MgLa2HfO6 (R3)

MgLa2HfO6 was derived from MgSc2HfO6 (R3) by replacing Sc by La.

Method
PBEsol: plane-wave DFT (our DFT code), gave the structure
HSE06: hybrid DFT (our DFT code), at the PBEsol geometry
MACE-MPA-0: machine-learned potential, relaxed for itself
mBEEF: meta-GGA DFT (VASP), relaxed for itself

Computing times, on virtual CPUs of a shared AMD EPYC server
Method | k-points | One run
PBEsol (our DFT code) | 6×6×6 | 42 s on 1 CPU
r2SCAN (our DFT code) | 6×6×6 | 36 s on 1 CPU
mBEEF (VASP) | 6×6×6 | not given
DD-RSH-CAM (VASP) | 3×3×3 | not given
HSE06 (our DFT code) | 3×3×3 | 45 s on 1 CPU
RPA@r2SCAN (VASP) | n/a | not given
HSE06+BSE (VASP) | 5×5×5 | not given
MACE-MPA-0 | n/a | under 1 s on 1 CPU
One run is the wall time to compute the 10-atom cell from scratch, at fixed geometry with those k-points, plus any analysis of its bands, orbitals and charges, which differs between methods. One run of DD-RSH-CAM (VASP) leaves out the run for its permittivity. Semilocal runs correct the energies, forces and stresses of HSE06 (our DFT code) for a coarse k-mesh, and a single run's time leaves them out. The time of a method with +BSE in its name includes its semilocal bands and screening, but not the run whose gap it borrows. The RPA's time for a cell covers about twenty starts of its program, on the primitive cell and several k-meshes, which count as one run.

A static permittivity above about 25 can be sensitive to the pseudopotential for Hf. Programs then differ by 10 to 40%, and two that agree can share an error. mBEEF is a meta-GGA that was fitted to molecules, solids and adsorption together. mBEEF typically makes a semiconductor's gap 0.5 eV too narrow. The HSE06 k-mesh is coarse, which can put its gap about 0.05 eV off.

Properties
Property | PBEsol | HSE06 | MACE-MPA-0 | mBEEF
Band gap (eV) | 4.35 | 6.33 | n/a | 4.87
Formation energy (eV/atom) | −3.383 | n/a | −3.507 | −3.667
Volume per atom (Å³) | 12.94 | n/a | 13.41 | 13.02
Mean static permittivity | 56.3 | n/a | n/a | n/a
Bulk modulus (GPa) | 113 | n/a | 104 | n/a
Harmonic-mean electron mass (m_e) | 2.479 | n/a | n/a | 4.093
Harmonic-mean hole mass (m_e) | 1.10 | 1.08 | n/a | 1.20

In PBEsol the gap is indirect; the valence edge is mainly O p; the conduction edge is mainly La f and La d.

Stability
At 0 K, PBEsol finds no imaginary vibration at the zone centre. r2SCAN in our DFT code relaxes the crystal into a higher symmetry, or very nearly so. The RPA's numerical error is about 5 meV per atom in a crystal with a clear gap and 15 in one without, or at times three times that, so it doesn't resolve smaller differences. In RPA@r2SCAN (VASP), at the PBEsol geometry and so with some strain energy, this crystal's formation energy from the elements is −3.595 eV/atom.

Structure
The crystal is trigonal (R3). Its primitive cell in extended XYZ format, in Å:
10
Lattice="2.8545 1.648 4.5853 -2.8545 1.648 4.5853 0 -3.296 4.5853" pbc="T T T"
O -1.201 -1.27 7.9
O -0.5 1.675 7.9
O 1.701 -0.405 7.9
O 0.507 -1.604 5.604
O -1.643 0.363 5.604
O 1.136 1.241 5.604
Mg 0 0 13.703
La 0 0 10.382
La 0 0 3.474
Hf 0 0 6.825

La has 3 O at 2.36 Å; Hf has 6 O at 2.05 to 2.08 Å; Mg has 6 O at 2.07 to 2.09 Å.